Relaxed structures: BaSrTi2O6

In BaSrTi2O6, one Ti atom in 6 was replaced by V or Fe. All runs used one cell of 30 atoms, in which the atoms and the lattice relaxed.

BaSrTi2O6 (I4mm), relaxed in PBEsol (VASP):
{"group": "I4mm", "cell": {"a": 5.557, "c": 7.932}, "sites": [["Ba", "2a", 0, 0, 0.2108], ["O", "4b", 0, 0.5, 0.2194], ["O", "8c", 0.2491, 0.2491, 0.4683], ["Sr", "2a", 0, 0, 0.7065], ["Ti", "4b", 0, 0.5, 0.4554]]}

V substituting for Ti in BaSrTi2O6 (I4mm), 1 in 6, spin-polarized, relaxed in PBEsol (VASP) (doubtful):
30
Lattice="-3.9234 3.9234 0 -3.9236 -3.9236 0 -0.0001 -3.9235 11.769" pbc="T T T"
V -3.924 -3.924 0.284
O -3.924 -1.989 0.282
O -5.912 0 0.282
Ti -3.924 0 0.285
O -1.935 0 0.282
O -3.923 1.988 0.282
O -3.924 -3.924 2.19
Ba -5.885 -1.962 2.232
Sr -1.962 -1.962 2.234
O -3.924 0 2.238
Ti -3.924 -3.924 4.208
O -3.923 -1.964 4.192
O -5.887 0.001 4.192
Ti -3.924 0 4.197
O -1.96 -0.001 4.192
O -3.924 1.964 4.192
O -3.924 -3.924 6.159
Sr -5.885 -1.962 6.169
Ba -1.962 -1.962 6.168
O -3.924 0 6.173
O -3.924 -5.887 8.14
O -5.887 -3.924 8.14
Ti -3.924 -3.924 8.137
O -1.96 -3.923 8.14
O -3.923 -1.96 8.14
Ti -3.924 0 8.135
O -3.924 -3.924 10.095
Ba -5.885 -1.962 10.103
Sr -1.962 -1.962 10.104
O -3.924 0 10.138

Fe substituting for Ti in BaSrTi2O6 (I4mm), 1 in 6, spin-polarized, relaxed in PBEsol (VASP):
30
Lattice="-3.9143 3.9143 0 -3.9136 -3.9136 0 0.0004 -3.914 11.7292" pbc="T T T"
Fe -3.914 -3.914 0.283
O -3.915 -1.987 0.28
O -5.902 0 0.28
Ti -3.914 0 0.287
O -1.926 0.001 0.28
O -3.913 1.988 0.28
O -3.914 -3.914 2.166
Ba -5.871 -1.956 2.208
Sr -1.957 -1.957 2.198
O -3.914 0 2.226
Ti -3.914 -3.914 4.174
O -3.914 -1.956 4.176
O -5.871 0.001 4.176
Ti -3.914 0 4.189
O -1.957 0 4.176
O -3.914 1.957 4.176
O -3.914 -3.914 6.122
Sr -5.871 -1.956 6.149
Ba -1.957 -1.957 6.147
O -3.914 0 6.162
O -3.913 -5.87 8.112
O -5.87 -3.913 8.112
Ti -3.914 -3.914 8.116
O -1.957 -3.914 8.112
O -3.914 -1.957 8.112
Ti -3.914 0 8.132
O -3.914 -3.914 10.061
Ba -5.871 -1.956 10.088
Sr -1.957 -1.957 10.1
O -3.914 0 10.116

Fe substituting for Ti in BaSrTi2O6 (I4mm), 1 in 6, spin-polarized, relaxed in r2SCAN (VASP) (doubtful):
30
Lattice="-3.9571 3.9571 0 -3.9571 -3.9571 0 0 -3.9571 11.8149" pbc="T T T"
Fe -3.957 -3.957 0.285
O -3.957 -1.955 0.283
O -5.912 0 0.283
Ti -3.957 0 0.286
O -2.002 0 0.283
O -3.957 1.955 0.283
O -3.957 -3.957 2.161
Ba -5.936 -1.979 2.218
Sr -1.979 -1.979 2.195
O -3.957 0 2.275
O -3.958 -1.982 4.212
O -5.939 -0.001 4.212
Ti -3.957 0 4.18
O -1.975 0.001 4.212
O -3.957 1.982 4.212
Ti -3.957 -3.957 4.251
O -3.957 -3.957 6.163
Sr -5.936 -1.979 6.194
Ba -1.979 -1.979 6.192
O -3.957 0 6.217
Ti -3.957 0 8.136
O -3.956 -5.938 8.167
O -5.938 -3.956 8.167
Ti -3.957 -3.957 8.204
O -1.976 -3.958 8.167
O -3.958 -1.976 8.167
O -3.957 -3.957 10.107
Ba -5.936 -1.979 10.166
Sr -1.979 -1.979 10.19
O -3.957 0 10.216
